Relaxed structures: K2CaPbBr6

In K2CaPbBr6, every Br atom was replaced by Cl or I. Each began in the structure of K2CaPbBr6, and the atoms and the lattice relaxed within its symmetry.

K2CaPbBr6 (Fm-3m), unstable to distortion according to a learned potential, relaxed in SCAN (VASP):
{"group": "Fm-3m", "cell": {"a": 11.563}, "sites": [["Br", "24e", 0, 0, 0.2449], ["Ca", "4a", 0, 0, 0], ["K", "8c", 0.25, 0.25, 0.25], ["Pb", "4b", 0, 0, 0.5]]}

K2CaPbCl6 (Fm-3m), unstable to distortion according to a learned potential, relaxed in PBEsol (VASP):
{"group": "Fm-3m", "cell": {"a": 10.921}, "sites": [["Ca", "4a", 0, 0, 0], ["Cl", "24e", 0, 0, 0.2435], ["K", "8c", 0.25, 0.25, 0.25], ["Pb", "4b", 0, 0, 0.5]]}

K2CaPbCl6 (Fm-3m), unstable to distortion according to a learned potential, relaxed in r2SCAN (VASP):
{"group": "Fm-3m", "cell": {"a": 11.009}, "sites": [["Ca", "4a", 0, 0, 0], ["Cl", "24e", 0, 0, 0.2436], ["K", "8c", 0.25, 0.25, 0.25], ["Pb", "4b", 0, 0, 0.5]]}

K2CaPbI6 (Fm-3m), unstable to distortion according to a learned potential, relaxed in PBEsol (VASP):
{"group": "Fm-3m", "cell": {"a": 12.317}, "sites": [["Ca", "4a", 0, 0, 0], ["I", "24e", 0, 0, 0.2464], ["K", "8c", 0.25, 0.25, 0.25], ["Pb", "4b", 0, 0, 0.5]]}

K2CaPbI6 (Fm-3m), unstable to distortion according to a learned potential, relaxed in r2SCAN (VASP):
{"group": "Fm-3m", "cell": {"a": 12.488}, "sites": [["Ca", "4a", 0, 0, 0], ["I", "24e", 0, 0, 0.2466], ["K", "8c", 0.25, 0.25, 0.25], ["Pb", "4b", 0, 0, 0.5]]}

K2CaPbI6 (Fm-3m), unstable to distortion according to a learned potential, relaxed in SCAN (VASP):
{"group": "Fm-3m", "cell": {"a": 12.446}, "sites": [["Ca", "4a", 0, 0, 0], ["I", "24e", 0, 0, 0.2467], ["K", "8c", 0.25, 0.25, 0.25], ["Pb", "4b", 0, 0, 0.5]]}

K2CaPbI6 (Fm-3m), held on the lattice of K2CaPbBr6, relaxed in HSE06 (VASP):
{"group": "Fm-3m", "cell": {"a": 11.647}, "sites": [["Ca", "4a", 0, 0, 0], ["I", "24e", 0, 0, 0.246], ["K", "8c", 0.25, 0.25, 0.25], ["Pb", "4b", 0, 0, 0.5]]}

K2CaPbI6 (Fm-3m), held on the lattice of K2CaPbBr6, relaxed in PBEsol (VASP):
{"group": "Fm-3m", "cell": {"a": 11.485}, "sites": [["Ca", "4a", 0, 0, 0], ["I", "24e", 0, 0, 0.2457], ["K", "8c", 0.25, 0.25, 0.25], ["Pb", "4b", 0, 0, 0.5]]}

K2CaPbI6 (Fm-3m), held on the lattice of K2CaPbBr6, relaxed in r2SCAN (VASP):
{"group": "Fm-3m", "cell": {"a": 11.598}, "sites": [["Ca", "4a", 0, 0, 0], ["I", "24e", 0, 0, 0.2459], ["K", "8c", 0.25, 0.25, 0.25], ["Pb", "4b", 0, 0, 0.5]]}
